Relaxed structures: MgSiAs2

In MgSiAs2, one As atom in 16 was replaced by P or Ge. All runs used one cell of 32 atoms, in which the atoms and the lattice relaxed.

Ge substituting for As in MgSiAs2 (I-42d), 1 in 16, spin-polarized, relaxed in r2SCAN (VASP):
32
Lattice="5.894 -5.9497 0.0381 -5.894 -5.9497 -0.0381 -0.0686 5.9497 -10.7129" pbc="T T T"
Si -3.012 2.957 -10.698
Mg -0.069 5.941 -10.701
As -1.685 -1.478 -9.432
As 1.644 -4.507 -9.345
As 4.164 -1.514 -9.316
As 1.66 1.523 -9.324
Mg -0.051 -2.998 -8.053
Si -2.963 -0.018 -8.057
Si 2.899 -0.009 -8.011
Mg -0.037 2.991 -7.986
As -1.516 -4.697 -6.705
As -4.429 -1.282 -6.704
As 1.396 -1.282 -6.706
As -1.516 1.26 -6.705
Si -0.037 -5.959 -5.361
Mg -2.981 -2.998 -5.357
Mg 2.898 -2.958 -5.386
Si -0.069 -0.018 -5.353
As -1.303 -7.464 -4.056
As -4.677 -4.507 -4.065
As 1.202 -4.427 -4.048
As -1.348 -1.478 -3.979
Si -0.02 -8.942 -2.712
Mg -2.964 -5.958 -2.709
Si -0.036 -2.955 -2.676
Mg 2.876 -5.828 -2.635
As -1.493 -4.249 -1.366
Ge 1.465 -7.699 -1.33
As 4.423 -4.249 -1.293
As 1.465 -1.711 -1.33
Si -2.928 -8.904 -0.022
Mg 0.054 -5.828 -0.024

Ge substituting for As in MgSiAs2 (I-42d), 1 in 16, spin-polarized, relaxed in PBEsol (GPAW):
32
Lattice="5.919 -5.9784 0.0432 -5.919 -5.9784 -0.0432 -0.0788 5.9784 -10.6251" pbc="T T T"
Si 2.883 -3.003 -10.571
Mg -0.08 5.968 -10.613
As -1.691 -1.485 -9.364
As 1.645 -4.535 -9.269
As 4.173 -1.526 -9.231
As 1.662 1.539 -9.237
Mg -0.059 -3.018 -7.995
Si -2.977 -0.021 -7.997
Si 2.902 -0.009 -7.942
Mg -0.044 3.012 -7.907
As -1.529 -4.723 -6.652
As 1.388 -1.288 -6.654
As -1.529 1.265 -6.652
As -4.446 -1.288 -6.649
Mg 2.905 -2.966 -5.352
Si -0.041 -5.987 -5.318
Mg -2.999 -3.018 -5.308
Si -0.081 -0.021 -5.306
As -1.312 -7.504 -4.028
As -4.703 -4.535 -4.034
As 1.199 -4.44 -4.023
As -1.367 -1.485 -3.939
Si -0.022 -8.982 -2.689
Mg -2.978 -5.989 -2.69
Si -0.043 -2.967 -2.652
Mg 2.872 -5.849 -2.61
As -1.502 -4.275 -1.354
Ge 1.47 -7.732 -1.317
As 4.442 -4.275 -1.28
As 1.47 -1.722 -1.317
Si -2.936 -8.946 -0.026
Mg 0.068 -5.849 -0.025
